Relaxed structures: Zr4As5P3

The amount of Sb in Zr4As5P3 was varied, by putting it in place of one As atom (site 3 of 5) in cells of 24 and 12 atoms. In each cell the atoms and the lattice relaxed.

Sb substituting for As (site 3 of 5) in Zr4As5P3 (Pm), 10% Sb, relaxed in LDA (VASP):
24
Lattice="-7.2124 0 0 -3.6062 6.6573 -0.0036 3.6062 -0.0401 -8.9319" pbc="T T T"
As -5.424 4.078 -8.543
As -1.789 4.078 -8.543
P -7.212 6.047 -7.597
P -3.606 6.059 -7.605
Zr -1.799 1.442 -7.424
Zr 1.799 1.442 -7.424
Zr -5.368 4.789 -5.97
Zr -1.845 4.789 -5.97
P -3.606 2.713 -5.793
P 0 2.735 -5.792
P -5.467 0.839 -4.862
P -1.746 0.839 -4.862
Sb -7.212 5.845 -4.103
As -3.606 5.894 -4.129
Zr -3.606 1.847 -3.085
Zr 0 1.81 -3.076
As -5.402 3.887 -3.136
As -1.811 3.887 -3.136
Zr -7.212 5.134 -1.358
Zr -3.606 5.158 -1.425
As -5.406 0.563 -1.323
As -1.806 0.563 -1.323
As -7.212 2.481 -0.37
As -3.606 2.486 -0.381

Sb substituting for As (site 3 of 5) in Zr4As5P3 (Pm), 20% Sb, relaxed in LDA (VASP):
12
Lattice="-3.618 0 0 0 -6.7099 0.0029 0 0.0413 8.9943" pbc="T T T"
As -1.809 -2.588 0.388
P 0 -0.569 1.342
Zr -1.809 -5.222 1.518
Zr -1.809 -1.866 2.942
P 0 -3.911 3.135
P -1.809 -5.753 4.096
Sb 0 -0.769 4.86
Zr 0 -4.808 5.901
As -1.809 -2.755 5.883
Zr 0 -1.484 7.636
As -1.809 -6.102 7.666
As 0 -4.183 8.615
